Magnetic moments of Er3Cr7BC (P63/mmc)

The starting structure is that of Gd3Ni7B2 (Cmcm), with Gd replaced by Er, Ni replaced by Cr, and the B on one of its sites replaced by C.

VASP relaxed the atoms and the lattice in PBE, with PBE PAW potentials (B, C, Cr_pv, Er_3), a 520 eV cutoff, Gaussian smearing of 0.1 eV and 6×6×2 k-points along the computed cell's own vectors. The spins are collinear and spin–orbit coupling is left out, so no moment has an orbital part. An atom's moment is the part within a sphere round it, so the atoms' moments needn't add up to the cell's. In a test, a search of spin orders like the one below ended with antiparallel spins for three in four known antiferromagnets, and with parallel ones for seven in eight ferromagnets.

Computing times, on virtual CPUs of a shared server
Method | k-points | Work | Runs | Total CPU time
PBE (VASP) | 6×6×2 | 1 cell of 24 atoms, relaxed | 5 | 16 h
A total includes any relaxation, mostly from another method's geometry, and further runs for band edges, spin states, other properties or references, whose cells and meshes can differ.

The 4f electrons of Er are frozen in the core, as in Er³⁺, so no computed moment includes theirs. By Hund's rules the free ion has 9 μB, from spin and orbit together, and a crystal's field can lower that. The PBE formation energy is against the pure elements, each relaxed by the same method, and has no fitted corrections. In a test on known compounds, such values lay typically 0.05 eV per atom from measured enthalpies, and over 0.18 in one case of ten.

The crystal is hexagonal (P63/mmc). Its 24-atom cell in fractional coordinates:
a, b, c = 5.178, 5.178, 14.506 Å; α, β, γ = 90°, 90°, 120°
B 0 0 0.25
B 0 0 0.75
C 0.6667 0.3333 0.25
C 0.3333 0.6667 0.75
Cr 0.3365 0.1683 0.3536
Cr 0.8317 0.1683 0.3536
Cr 0.8317 0.6635 0.3536
Cr 0.6635 0.8317 0.6464
Cr 0.1683 0.8317 0.6464
Cr 0.1683 0.3365 0.6464
Cr 0.6635 0.8317 0.8536
Cr 0.1683 0.8317 0.8536
Cr 0.1683 0.3365 0.8536
Cr 0.3365 0.1683 0.1464
Cr 0.8317 0.1683 0.1464
Cr 0.8317 0.6635 0.1464
Cr 0 0 0.5
Cr 0 0 0
Er 0.6667 0.3333 0.9646
Er 0.3333 0.6667 0.0354
Er 0.3333 0.6667 0.4646
Er 0.6667 0.3333 0.5354
Er 0.6667 0.3333 0.75
Er 0.3333 0.6667 0.25

Spin moments in μB, without the 4f electrons of Er, in the same order of atoms:
PBE: 0.00 0.00 0.00 0.00 0.01 0.01 0.01 0.01 0.01 0.01 0.01 0.01 0.01 0.01 0.01 0.01 −0.02 −0.02 0.00 0.00 0.00 0.00 0.00 0.00

Net spin moment of the 24-atom cell, without the 4f electrons of Er: PBE gives 0.04 μB
Formation energy: PBE gives 0.126 eV/atom
Volume: PBE gives 14.03 Å³ per atom

In PBE the state given has no atom with a moment of 0.1 μB or more, and no gap or one of under 0.1 eV. Its spins started with sizes of 3 μB on Cr. The crystal was first relaxed from a start with parallel spins, and two other patterns of signs were then tried at that geometry. The first state is the one given. The nearest other had antiparallel spins that cancel, and lay within 1 meV per atom of Cr of it, above or below. So small a difference leaves the true order open. The relaxation kept the symmetry of the atoms and their starting spins. Any distortions of under 0.02 Å were then averaged out. The crystal started in the space group Cmcm and ended in P63/mmc.

As the formation energy is positive, the crystal is unstable against its elements in this method.